Relaxed structures: Cs2GeCl5I

In Cs2GeCl5I, every Ge atom was replaced by Si or Sn. Each began in the structure of Cs2GeCl5I, and the atoms and the lattice relaxed within its symmetry.

Cs2GeCl5I (I4mm), relaxed in PBEsol+D3 (GPAW):
{"group": "I4mm", "cell": {"a": 7.592, "c": 9.751}, "sites": [["Cl", "2a", 0, 0, 0.0135], ["Cl", "8c", 0.2169, 0.2169, 0.2493], ["Cs", "4b", 0, 0.5, 0.4985], ["Ge", "2a", 0, 0, 0.2488], ["I", "2a", 0, 0, 0.5279]]}

Cs2GeCl5I (I4mm), relaxed in N12 (VASP):
{"group": "I4mm", "cell": {"a": 7.743, "c": 10.329}, "sites": [["Cl", "2a", 0, 0, 0.9715], ["Cl", "8c", 0.2114, 0.2114, 0.7509], ["Cs", "4b", 0, 0.5, 0.4992], ["Ge", "2a", 0, 0, 0.7518], ["I", "2a", 0, 0, 0.4904]]}

Cs2GeCl5I (I4mm), relaxed in AM05 (SIESTA):
{"group": "I4mm", "cell": {"a": 7.716, "c": 10.181}, "sites": [["Cl", "2a", 0, 0, 0.9793], ["Cl", "8c", 0.2164, 0.2164, 0.7506], ["Cs", "4b", 0, 0.5, 0.0002], ["Ge", "2a", 0, 0, 0.751], ["I", "2a", 0, 0, 0.4824]]}

Cs2SiCl5I (I4mm), relaxed in PBEsol (our DFT code):
{"group": "I4mm", "cell": {"a": 7.525, "c": 9.995}, "sites": [["Cl", "2a", 0, 0, 0.0254], ["Cl", "8c", 0.2089, 0.2089, 0.2494], ["Cs", "4b", 0, 0.5, 0.0001], ["I", "2a", 0, 0, 0.5155], ["Si", "2a", 0, 0, 0.2457]]}

Cs2SiCl5I (I4mm), relaxed in PBEsol+D3 (GPAW):
{"group": "I4mm", "cell": {"a": 7.53, "c": 9.773}, "sites": [["Cl", "2a", 0, 0, 0.9801], ["Cl", "8c", 0.2093, 0.2093, 0.7505], ["Cs", "4b", 0, 0.5, 0.0013], ["I", "2a", 0, 0, 0.477], ["Si", "2a", 0, 0, 0.7541]]}

Cs2SiCl5I (I4mm), relaxed in N12 (VASP):
{"group": "I4mm", "cell": {"a": 7.679, "c": 10.362}, "sites": [["Cl", "2a", 0, 0, 0.0352], ["Cl", "8c", 0.2025, 0.2025, 0.2492], ["Cs", "4b", 0, 0.5, 0.0016], ["I", "2a", 0, 0, 0.5039], ["Si", "2a", 0, 0, 0.2452]]}

Cs2SiCl5I (I4mm), relaxed in HSE06 (our DFT code):
{"group": "I4mm", "cell": {"a": 7.704, "c": 10.399}, "sites": [["Cl", "2a", 0, 0, 0.9664], ["Cl", "8c", 0.2034, 0.2034, 0.7506], ["Cs", "4b", 0, 0.5, 0.4992], ["I", "2a", 0, 0, 0.4936], ["Si", "2a", 0, 0, 0.7551]]}

Cs2SiCl5I (I4mm), relaxed in AM05 (SIESTA):
{"group": "I4mm", "cell": {"a": 7.637, "c": 10.146}, "sites": [["Cl", "2a", 0, 0, 0.027], ["Cl", "8c", 0.2083, 0.2083, 0.2496], ["Cs", "4b", 0, 0.5, 0.0002], ["I", "2a", 0, 0, 0.5122], ["Si", "2a", 0, 0, 0.2467]]}

Cs2SnCl5I (I4mm), relaxed in r2SCAN (our DFT code):
{"group": "I4mm", "cell": {"a": 7.774, "c": 10.396}, "sites": [["Cl", "2a", 0, 0, 0.9849], ["Cl", "8c", 0.2246, 0.2246, 0.7503], ["Cs", "4b", 0, 0.5, 0.0008], ["I", "2a", 0, 0, 0.478], ["Sn", "2a", 0, 0, 0.7498]]}

Cs2SnCl5I (I4mm), relaxed in PBEsol (our DFT code):
{"group": "I4mm", "cell": {"a": 7.659, "c": 10.265}, "sites": [["Cl", "2a", 0, 0, 0.9873], ["Cl", "8c", 0.2277, 0.2277, 0.7503], ["Cs", "4b", 0, 0.5, 0.0009], ["I", "2a", 0, 0, 0.4756], ["Sn", "2a", 0, 0, 0.7496]]}

Cs2SnCl5I (I4mm), relaxed in PBEsol+D3 (GPAW):
{"group": "I4mm", "cell": {"a": 7.632, "c": 10.125}, "sites": [["Cl", "2a", 0, 0, 0.0094], ["Cl", "8c", 0.2283, 0.2283, 0.2499], ["Cs", "4b", 0, 0.5, 0.4984], ["I", "2a", 0, 0, 0.5282], ["Sn", "2a", 0, 0, 0.2503]]}

Cs2SnCl5I (I4mm), relaxed in N12 (VASP):
{"group": "I4mm", "cell": {"a": 7.852, "c": 10.598}, "sites": [["Cl", "2a", 0, 0, 0.9784], ["Cl", "8c", 0.2211, 0.2211, 0.7507], ["Cs", "4b", 0, 0.5, 0.5], ["I", "2a", 0, 0, 0.4848], ["Sn", "2a", 0, 0, 0.7498]]}

Cs2SnCl5I (I4mm), relaxed in r2SCAN+D3(BJ) (our DFT code):
{"group": "I4mm", "cell": {"a": 7.684, "c": 10.236}, "sites": [["Cl", "2a", 0, 0, 0.0117], ["Cl", "8c", 0.2271, 0.2271, 0.25], ["Cs", "4b", 0, 0.5, 0.4986], ["I", "2a", 0, 0, 0.5253], ["Sn", "2a", 0, 0, 0.2503]]}

Cs2SnCl5I (I4mm), relaxed in HSE06 (our DFT code):
{"group": "I4mm", "cell": {"a": 7.863, "c": 10.613}, "sites": [["Cl", "2a", 0, 0, 0.0205], ["Cl", "8c", 0.2212, 0.2212, 0.2498], ["Cs", "4b", 0, 0.5, 0.4995], ["I", "2a", 0, 0, 0.5158], ["Sn", "2a", 0, 0, 0.25]]}

Cs2SnCl5I (I4mm), relaxed in AM05 (SIESTA):
{"group": "I4mm", "cell": {"a": 7.803, "c": 10.461}, "sites": [["Cl", "2a", 0, 0, 0.0142], ["Cl", "8c", 0.2263, 0.2263, 0.2497], ["Cs", "4b", 0, 0.5, 0.4998], ["I", "2a", 0, 0, 0.5214], ["Sn", "2a", 0, 0, 0.2502]]}

Cs2SnCl5I (I4mm), held on the lattice of Cs2GeCl5I, relaxed in r2SCAN (our DFT code):
{"group": "I4mm", "cell": {"a": 7.707, "c": 10.103}, "sites": [["Cl", "2a", 0, 0, 0.9912], ["Cl", "8c", 0.2264, 0.2264, 0.7502], ["Cs", "4b", 0, 0.5, 0.0011], ["I", "2a", 0, 0, 0.4717], ["Sn", "2a", 0, 0, 0.7497]]}

Cs2SnCl5I (I4mm), held on the lattice of Cs2GeCl5I, relaxed in PBEsol (our DFT code):
{"group": "I4mm", "cell": {"a": 7.587, "c": 9.969}, "sites": [["Cl", "2a", 0, 0, 0.9938], ["Cl", "8c", 0.2297, 0.2297, 0.7502], ["Cs", "4b", 0, 0.5, 0.0013], ["I", "2a", 0, 0, 0.4689], ["Sn", "2a", 0, 0, 0.7495]]}

Cs2SnCl5I (I4mm), held on the lattice of Cs2GeCl5I, relaxed in PBEsol+D3 (GPAW):
{"group": "I4mm", "cell": {"a": 7.585, "c": 9.77}, "sites": [["Cl", "2a", 0, 0, 0.9988], ["Cl", "8c", 0.2294, 0.2294, 0.75], ["Cs", "4b", 0, 0.5, 0.0019], ["I", "2a", 0, 0, 0.4635], ["Sn", "2a", 0, 0, 0.7497]]}

Cs2SnCl5I (I4mm), held on the lattice of Cs2GeCl5I, relaxed in N12 (VASP):
{"group": "I4mm", "cell": {"a": 7.744, "c": 10.34}, "sites": [["Cl", "2a", 0, 0, 0.9834], ["Cl", "8c", 0.2241, 0.2241, 0.7503], ["Cs", "4b", 0, 0.5, 0.0013], ["I", "2a", 0, 0, 0.479], ["Sn", "2a", 0, 0, 0.7494]]}

Cs2SnCl5I (I4mm), held on the lattice of Cs2GeCl5I, relaxed in HSE06 (our DFT code):
{"group": "I4mm", "cell": {"a": 7.775, "c": 10.376}, "sites": [["Cl", "2a", 0, 0, 0.0158], ["Cl", "8c", 0.2236, 0.2236, 0.2499], ["Cs", "4b", 0, 0.5, 0.4989], ["I", "2a", 0, 0, 0.5209], ["Sn", "2a", 0, 0, 0.2502]]}

Cs2SnCl5I (I4mm), held on the lattice of Cs2GeCl5I, relaxed in AM05 (SIESTA):
{"group": "I4mm", "cell": {"a": 7.716, "c": 10.179}, "sites": [["Cl", "2a", 0, 0, 0.0084], ["Cl", "8c", 0.2286, 0.2286, 0.2499], ["Cs", "4b", 0, 0.5, 0.499], ["I", "2a", 0, 0, 0.5278], ["Sn", "2a", 0, 0, 0.2505]]}
